Relaxed structures: Ti2C

In Ti2C, every C atom was replaced by B, Si or Ge. Each began in the structure of Ti2C, and the atoms and the lattice relaxed within its symmetry.

Ti2B (Fd-3m), relaxed in PBEsol (GPAW):
{"group": "Fd-3m", "origin": 2, "cell": {"a": 8.782}, "sites": [["B", "16d", 0, 0, 0.5], ["Ti", "32e", 0.002, 0.002, 0.748]]}

Ti2Si (Fd-3m), unstable to distortion according to a learned potential, relaxed in PBEsol (GPAW):
{"group": "Fd-3m", "origin": 2, "cell": {"a": 9.309}, "sites": [["Si", "16d", 0, 0, 0.5], ["Ti", "32e", 0.0151, 0.0151, 0.2349]]}

Ti2Ge (Fd-3m), unstable to distortion according to a learned potential, relaxed in PBEsol (GPAW):
{"group": "Fd-3m", "origin": 2, "cell": {"a": 9.424}, "sites": [["Ge", "16d", 0, 0, 0.5], ["Ti", "32e", 0.0168, 0.0168, 0.2332]]}

Ti2B (Fd-3m), held on the lattice of Ti2C, relaxed in PBEsol (GPAW):
{"group": "Fd-3m", "origin": 2, "cell": {"a": 8.55}, "sites": [["B", "16d", 0, 0, 0.5], ["Ti", "32e", 0.0011, 0.0011, 0.2489]]}
